Relaxed structures: In4Al2AsSb5

In In4Al2AsSb5, one Sb atom in 15 (site 1 of 5) was replaced by Ge or Se. All runs used one cell of 36 atoms, in which the atoms and the lattice relaxed.

In4Al2AsSb5 (P3m1), relaxed in PBE (VASP):
{"group": "P3m1", "cell": {"a": 4.541, "c": 22.294}, "sites": [["Al", "1a", 0, 0, 0.5017], ["Al", "1c", "2/3", "1/3", 0.8354], ["As", "1b", "1/3", "2/3", 0.0385], ["In", "1a", 0, 0, 0.0023], ["In", "1b", "1/3", "2/3", 0.1582], ["In", "1b", "1/3", "2/3", 0.6676], ["In", "1c", "2/3", "1/3", 0.3335], ["Sb", "1a", 0, 0, 0.3809], ["Sb", "1a", 0, 0, 0.8727], ["Sb", "1b", "1/3", "2/3", 0.5389], ["Sb", "1c", "2/3", "1/3", 0.2058], ["Sb", "1c", "2/3", "1/3", 0.7146]]}

Ge substituting for Sb (site 1 of 5) in In4Al2AsSb5 (P3m1), 1 in 15, relaxed in PBE (VASP):
{"group": "P31m", "cell": {"a": 7.817, "c": 22.254}, "sites": [["Al", "1a", 0, 0, 0.5026], ["Al", "2b", "1/3", "2/3", 0.5025], ["Al", "3c", 0, 0.6855, 0.8406], ["As", "3c", 0, 0.3306, 0.036], ["Ge", "1a", 0, 0, 0.8709], ["In", "1a", 0, 0, 0.9916], ["In", "2b", "1/3", "2/3", 0.0006], ["In", "3c", 0, 0.3323, 0.155], ["In", "3c", 0, 0.3324, 0.669], ["In", "3c", 0, 0.6666, 0.3328], ["Sb", "1a", 0, 0, 0.3814], ["Sb", "2b", "1/3", "2/3", 0.3814], ["Sb", "2b", "1/3", "2/3", 0.8715], ["Sb", "3c", 0, 0.3335, 0.5401], ["Sb", "3c", 0, 0.6659, 0.2052], ["Sb", "3c", 0, 0.6664, 0.7184]]}

Ge substituting for Sb (site 1 of 5) in In4Al2AsSb5 (P3m1), 1 in 15, relaxed in LDA (CP2K):
{"group": "P31m", "cell": {"a": 7.631, "c": 21.729}, "sites": [["Al", "1a", 0, 0, 0.5026], ["Al", "2b", "1/3", "2/3", 0.5026], ["Al", "3c", 0, 0.6854, 0.841], ["As", "3c", 0, 0.3302, 0.0358], ["Ge", "1a", 0, 0, 0.8709], ["In", "1a", 0, 0, 0.9914], ["In", "2b", "1/3", "2/3", 0.0005], ["In", "3c", 0, 0.3322, 0.1551], ["In", "3c", 0, 0.3325, 0.669], ["In", "3c", 0, 0.6666, 0.3325], ["Sb", "1a", 0, 0, 0.3811], ["Sb", "2b", "1/3", "2/3", 0.3812], ["Sb", "2b", "1/3", "2/3", 0.8717], ["Sb", "3c", 0, 0.3335, 0.5403], ["Sb", "3c", 0, 0.6659, 0.2051], ["Sb", "3c", 0, 0.6665, 0.7184]]}

Se substituting for Sb (site 1 of 5) in In4Al2AsSb5 (P3m1), 1 in 15, relaxed in PBE (VASP):
{"group": "P31m", "cell": {"a": 7.873, "c": 22.197}, "sites": [["Al", "1a", 0, 0, 0.5024], ["Al", "2b", "1/3", "2/3", 0.5018], ["Al", "3c", 0, 0.675, 0.8359], ["As", "3c", 0, 0.3348, 0.0372], ["In", "1a", 0, 0, 0.0044], ["In", "2b", "1/3", "2/3", 0.0022], ["In", "3c", 0, 0.3324, 0.1585], ["In", "3c", 0, 0.3349, 0.6678], ["In", "3c", 0, 0.6667, 0.3338], ["Sb", "1a", 0, 0, 0.3809], ["Sb", "2b", "1/3", "2/3", 0.3806], ["Sb", "2b", "1/3", "2/3", 0.8727], ["Sb", "3c", 0, 0.3343, 0.5387], ["Sb", "3c", 0, 0.6662, 0.2051], ["Sb", "3c", 0, 0.6693, 0.7154], ["Se", "1a", 0, 0, 0.8708]]}

Se substituting for Sb (site 1 of 5) in In4Al2AsSb5 (P3m1), 1 in 15, relaxed in LDA (CP2K):
{"group": "P31m", "cell": {"a": 7.691, "c": 21.632}, "sites": [["Al", "1a", 0, 0, 0.5025], ["Al", "2b", "1/3", "2/3", 0.502], ["Al", "3c", 0, 0.6741, 0.8366], ["As", "3c", 0, 0.3339, 0.0368], ["In", "1a", 0, 0, 0.0033], ["In", "2b", "1/3", "2/3", 0.0024], ["In", "3c", 0, 0.3316, 0.1583], ["In", "3c", 0, 0.335, 0.668], ["In", "3c", 0, 0.6666, 0.3334], ["Sb", "1a", 0, 0, 0.3805], ["Sb", "2b", "1/3", "2/3", 0.3802], ["Sb", "2b", "1/3", "2/3", 0.873], ["Sb", "3c", 0, 0.3342, 0.5388], ["Sb", "3c", 0, 0.6656, 0.2047], ["Sb", "3c", 0, 0.6694, 0.7156], ["Se", "1a", 0, 0, 0.8719]]}
